Computed properties of Sc4Al3GaO12 (P-1)

This crystal was derived from YGaO3 (Pnma) by replacing 75% of the Ga by Al in an ordered pattern, then replacing Y by Sc.

Method
We optimised the atoms and lattice with plane-wave HSE06, keeping the symmetry. For comparison we relaxed it with r2SCAN and the machine-learned potential SevenNet-0.

Computing times, on virtual CPUs of a shared AMD EPYC server
Method | k-points | One run
HSE06 | 3×2×3 | 68 s on 1 CPU
r2SCAN | 4×3×4 | 52 s on 1 CPU
r2SCAN+rVV10 | 4×3×4 | 33 s on 1 CPU
B3LYP | 3×2×3 | 74 s on 1 CPU
SevenNet-0 | n/a | under 1 s on 1 CPU
One run is the wall time to compute the 20-atom cell from scratch, at fixed geometry with those k-points, plus any analysis of its bands, orbitals and charges, which differs between methods. Semilocal runs correct the energies, forces and stresses of HSE06 and B3LYP for a coarse k-mesh, and a single run's time leaves them out.

The HSE06 k-mesh is coarse, which can put its gap about 0.05 eV off.

Structure
data_Sc4Al3GaO12
_symmetry_space_group_name_H-M 'P-1'
_symmetry_Int_Tables_number 2
_cell_length_a 4.944
_cell_length_b 5.242
_cell_length_c 7.283
_cell_angle_alpha 89.8
_cell_angle_beta 89.99
_cell_angle_gamma 89.96
loop_
_atom_site_label
_atom_site_fract_x
_atom_site_fract_y
_atom_site_fract_z
O1 0.6258 0.4512 0.2491
O2 0.1271 0.05 0.7565
O3 0.6828 0.1973 0.5676
O4 0.1946 0.3126 0.4341
O5 0.1933 0.3047 0.0637
O6 0.3076 0.8043 0.0621
Al1 0 0 0
Al2 0.5 0.5 0
Al3 0.5 0.5 0.5
Ga1 0 0 0.5
Sc1 0.477 0.0704 0.2466
Sc2 0.0233 0.5689 0.2475

Sc has 6 O at 2.06 to 2.33 Å; Al has 6 O at 1.87 to 1.95 Å; Ga has 6 O at 1.94 to 1.99 Å.

Properties
Property | HSE06 | r2SCAN | SevenNet-0
Band gap (eV) | 6.67 | 5.24 | n/a
Formation energy (eV/atom) | −3.267 | −3.411 | −3.135
Volume per atom (Å³) | 9.44 | 9.46 | 9.77
Bulk modulus (GPa) | n/a | n/a | 193
Harmonic-mean electron mass (m_e) | n/a | 3.494 | n/a
Harmonic-mean hole mass (m_e) | n/a | 1.19 | n/a

In HSE06 the gap is indirect.

Stability
At 0 K, HSE06 finds no imaginary vibration at the zone centre.